Crystal record: In2AuBi3 (Cm)

In2AuBi3 was built from In2AlSb3 (Cm; itself made from InSb by substitution) by replacing Sb by Bi, then replacing Al by Au.

PBEsol: plane-wave DFT (our DFT code), gave the structure
HSE06: hybrid DFT (our DFT code), relaxed for itself
HSE12s+SOC: hybrid DFT (our DFT code), relaxed for itself
PET-OMAD-S: machine-learned potential, relaxed for itself

Computing times, on virtual CPUs of a shared AMD EPYC server
Method | k-points | One run
PBEsol (our DFT code) | 9×9×5 | 91 s on 1 CPU
r2SCAN (our DFT code) | 9×9×5 | 88 s on 1 CPU
MS1 (VASP) | 9×9×5 | not given
HSE12s+SOC (our DFT code) | 7×7×4 | 4.5 min on 16 CPUs
HSE06 (our DFT code) | 7×7×4 | 92 s on 4 CPUs
PET-OMAD-S | n/a | under 1 s on 1 CPU
One run is the wall time to compute the 6-atom cell from scratch, at fixed geometry with those k-points, plus any analysis of its bands, orbitals and charges, which differs between methods.

A machine-learned potential finds that this structure, once disturbed, distorts and gains at least 23 meV per atom. HSE06 tends to make a metal's bands too wide and its moments too large, so a GGA is often nearer to measurement. HSE12s+SOC tends to make a metal's bands too wide and its moments too large, so a GGA is often nearer to measurement. HSE12s is a refit of the screened hybrid HSE06, with more exact exchange of half the range. The density of states is a broadened average over interpolated bands, and can be 20% or more from the value at the Fermi level itself.

The crystal is monoclinic (Cm). Its primitive cell in extended XYZ format, in Å:
6
Lattice="3.0828 -2.9896 -0.1173 3.0828 2.9896 -0.1173 -2.083 0 9.0555" pbc="T T T"
Au -0.066 0 5.308
In 0.217 0 8.052
In 4.406 0 2.781
Bi 3.381 0 8.813
Bi 2.954 0 5.607
Bi 1.336 0 2.635

At 0 K, PBEsol finds a vibration that is very soft or unstable, though r2SCAN in our DFT code finds no imaginary vibration at the zone centre.

Method | Formation energy (eV/atom) | Volume per atom (Å³) | Density of states at E_F (states/eV per atom) | Highest phonon at Γ (cm⁻¹)
PBEsol | 0.015 | 27.58 | 0.49 | 130
HSE06 | 0.032 | 28.30 | 0.43 | 127
HSE12s+SOC | n/a | 28.81 | 0.43 | n/a
PET-OMAD-S | 0.012 | 27.58 | n/a | 130

It has no band gap in PBEsol. It has none in HSE12s+SOC or HSE06 either.